Relaxed structures: Hf2Nb2C2PN

In Hf2Nb2C2PN, one N atom in 4 was replaced by B, O or F. All runs used one cell of 32 atoms, in which the atoms and the lattice relaxed.

B substituting for N in Hf2Nb2C2PN (I4/mmm), 1 in 4, relaxed in PBEsol (VASP):
{"group": "I4/mmm", "cell": {"a": 6.664, "c": 18.517}, "sites": [["B", "2b", 0, 0, 0.5], ["C", "16m", 0.2493, 0.2493, 0.1252], ["Hf", "4e", 0, 0, 0.1135], ["Hf", "4e", 0, 0, 0.3782], ["Hf", "8g", 0, 0.5, 0.1346], ["N", "2a", 0, 0, 0], ["N", "4d", 0, 0.5, 0.25], ["Nb", "8f", 0.25, 0.25, 0.25], ["Nb", "8h", 0.2365, 0.2365, 0.5], ["P", "4c", 0, 0.5, 0], ["P", "4e", 0, 0, 0.247]]}

O substituting for N in Hf2Nb2C2PN (I4/mmm), 1 in 4, relaxed in PBEsol (VASP):
{"group": "I4/mmm", "cell": {"a": 6.663, "c": 18.427}, "sites": [["C", "16m", 0.2495, 0.2495, 0.3757], ["Hf", "4e", 0, 0, 0.1208], ["Hf", "4e", 0, 0, 0.3859], ["Hf", "8g", 0, 0.5, 0.134], ["N", "2a", 0, 0, 0], ["N", "4d", 0, 0.5, 0.25], ["Nb", "8f", 0.25, 0.25, 0.25], ["Nb", "8h", 0.226, 0.226, 0], ["O", "2b", 0, 0, 0.5], ["P", "4c", 0, 0.5, 0], ["P", "4e", 0, 0, 0.253]]}

F substituting for N in Hf2Nb2C2PN (I4/mmm), 1 in 4, relaxed in PBEsol (VASP):
{"group": "I4/mmm", "cell": {"a": 6.68, "c": 18.499}, "sites": [["C", "16m", 0.2488, 0.2488, 0.3759], ["F", "2b", 0, 0, 0.5], ["Hf", "4e", 0, 0, 0.1211], ["Hf", "4e", 0, 0, 0.3793], ["Hf", "8g", 0, 0.5, 0.1339], ["N", "2a", 0, 0, 0], ["N", "4d", 0, 0.5, 0.25], ["Nb", "8f", 0.25, 0.25, 0.25], ["Nb", "8h", 0.2209, 0.2209, 0], ["P", "4c", 0, 0.5, 0], ["P", "4e", 0, 0, 0.2512]]}

F substituting for N in Hf2Nb2C2PN (I4/mmm), 1 in 4, relaxed in r2SCAN (VASP):
{"group": "I4/mmm", "cell": {"a": 6.725, "c": 18.619}, "sites": [["C", "16m", 0.2484, 0.2484, 0.376], ["F", "2b", 0, 0, 0.5], ["Hf", "4e", 0, 0, 0.1215], ["Hf", "4e", 0, 0, 0.3786], ["Hf", "8g", 0, 0.5, 0.1339], ["N", "2a", 0, 0, 0], ["N", "4d", 0, 0.5, 0.25], ["Nb", "8f", 0.25, 0.25, 0.25], ["Nb", "8h", 0.2197, 0.2197, 0], ["P", "4c", 0, 0.5, 0], ["P", "4e", 0, 0, 0.2511]]}
